Relaxed structures: MgGeO3

The crystal structure of MgGeO3 was changed from R-3 to Pmma or P21/m. The composition was held, and the atoms and the lattice relaxed within each structure's symmetry.

MgGeO3 (R-3), relaxed in rev-vdW-DF2 (VASP):
{"group": "R-3", "cell": {"a": 4.984, "c": 13.796}, "sites": [["Ge", "6c", 0, 0, 0.3471], ["Mg", "6c", 0, 0, 0.1414], ["O", "18f", 0.0187, 0.6429, 0.922]]}

MgGeO3 (Pmma), relaxed in r2SCAN+D3(BJ) (VASP):
{"group": "Pmma", "cell": {"a": 7.948, "b": 2.982, "c": 4.687}, "sites": [["Ge", "2f", 0.25, 0.5, 0.4683], ["Mg", "2a", 0, 0, 0], ["O", "2e", 0.25, 0, 0.6942], ["O", "4j", 0.0795, 0.5, 0.2404]]}

MgGeO3 (P21/m), relaxed in rev-vdW-DF2 (VASP):
{"group": "P2_1/m", "cell": {"a": 5.581, "b": 3.004, "c": 7.389, "beta": 98.73}, "sites": [["Ge", "2e", 0.2846, 0.75, 0.7013], ["Mg", "2e", 0.1873, 0.75, 0.1374], ["O", "2e", 0.0718, 0.75, 0.8574], ["O", "2e", 0.2327, 0.25, 0.5656], ["O", "2e", 0.4188, 0.25, 0.1855]]}
